Relaxed structures: SnSi6C7

The amount of B in SnSi6C7 was varied, by putting it in place of one C atom (site 2 of 7) in cells of 42 and 14 atoms. In each cell the atoms and the lattice relaxed.

B substituting for C (site 2 of 7) in SnSi6C7 (R3m), 4.76% B, spin-polarized, relaxed in r2SCAN (VASP):
42
Lattice="4.7159 -2.7227 0.0001 4.7172 2.725 0.0001 -1.5717 0.9074 18.2399" pbc="T T T"
Si -0.007 0.004 0.143
Si 3.151 0.005 0.143
Si 6.289 -0.006 0.143
C 3.14 -1.813 0.764
C 1.572 0.905 0.764
C 4.72 0.911 0.764
Si 3.142 -1.814 2.649
Si 1.572 0.907 2.649
Si 4.718 0.91 2.649
C 1.572 -0.907 3.269
C 4.716 -0.906 3.266
C 3.144 1.817 3.266
Si 1.572 -0.907 5.159
Si 4.716 -0.906 5.158
Si 3.144 1.817 5.158
C 3.145 -1.816 5.784
C 1.571 0.908 5.784
C 4.716 0.91 5.784
Si 3.144 -1.815 7.669
Si 1.572 0.908 7.669
Si 4.717 0.909 7.669
C 0 0 8.296
C 3.144 0.001 8.285
C 6.289 0.002 8.285
Si 0 0 10.188
Si 3.145 0.001 10.171
Si 6.289 0.001 10.171
C 1.585 -0.915 10.769
C 4.717 -0.892 10.77
C 3.132 1.809 10.77
Sn 1.572 -0.908 12.97
Sn 4.719 -0.908 12.971
Sn 3.147 1.815 12.971
B 0 0 13.999
C 3.144 -0.001 13.983
C 6.29 0.002 13.983
Si 0.001 0 15.913
Si 3.145 0 15.856
Si 6.29 0.001 15.856
C 3.131 -1.808 16.498
C 1.586 0.916 16.497
C 4.717 0.893 16.497

B substituting for C (site 2 of 7) in SnSi6C7 (R3m), 4.76% B, spin-polarized, relaxed in PBEsol (VASP):
42
Lattice="4.7155 -2.7225 0.0002 4.7156 2.7228 0.0001 -1.5715 0.9073 18.2411" pbc="T T T"
Si -0.007 0.004 0.144
Si 3.15 0.004 0.144
Si 6.287 -0.008 0.144
C 3.14 -1.813 0.763
C 1.572 0.903 0.763
C 4.719 0.91 0.763
Si 3.142 -1.814 2.651
Si 1.572 0.906 2.651
Si 4.717 0.909 2.651
C 1.572 -0.908 3.27
C 4.715 -0.907 3.266
C 3.143 1.815 3.266
Si 1.572 -0.908 5.162
Si 4.715 -0.907 5.16
Si 3.143 1.815 5.16
C 3.145 -1.816 5.785
C 1.571 0.907 5.785
C 4.715 0.909 5.785
Si 3.144 -1.815 7.672
Si 1.571 0.907 7.672
Si 4.715 0.908 7.672
C 0 0 8.298
C 3.144 0 8.286
C 6.288 0 8.286
Si 0 0 10.193
Si 3.144 0 10.174
Si 6.287 0 10.174
C 1.584 -0.915 10.773
C 4.715 -0.893 10.773
C 3.131 1.808 10.773
Sn 1.573 -0.908 12.964
Sn 4.716 -0.907 12.965
Sn 3.144 1.814 12.965
B 0.001 0 13.996
C 3.145 0 13.98
C 6.288 0 13.98
Si 0.001 0 15.915
Si 3.144 0 15.857
Si 6.288 0 15.857
C 3.13 -1.807 16.497
C 1.586 0.915 16.497
C 4.716 0.892 16.497

B substituting for C (site 2 of 7) in SnSi6C7 (R3m), 14.3% B, relaxed in r2SCAN (VASP):
14
Lattice="-3.1342 0 0 1.5671 -2.7143 0 1.5671 0.9048 18.5452" pbc="T T T"
Si 0 0 0.219
C 0 -1.81 0.842
Si 0 -1.81 2.725
C -1.567 -0.905 3.346
Si -1.567 -0.905 5.237
C 0 -1.81 5.865
Si 0 -1.81 7.748
C 0 0 8.371
Si 0 0 10.258
C 1.567 -0.905 10.852
Sn 1.567 -0.905 13.05
B 0 0 14.264
Si 0 0 16.251
C 0 -1.81 16.88

B substituting for C (site 2 of 7) in SnSi6C7 (R3m), 14.3% B, relaxed in PBEsol (VASP):
14
Lattice="-3.1326 0 0 1.5663 -2.7129 0 1.5663 0.9043 18.5508" pbc="T T T"
Si 0 0 0.219
C 0 -1.809 0.842
Si 0 -1.809 2.727
C -1.566 -0.904 3.348
Si -1.566 -0.904 5.24
C 0 -1.809 5.867
Si 0 -1.809 7.753
C 0 0 8.375
Si 0 0 10.264
C 1.566 -0.904 10.859
Sn 1.566 -0.904 13.046
B 0 0 14.264
Si 0 0 16.254
C 0 -1.809 16.884
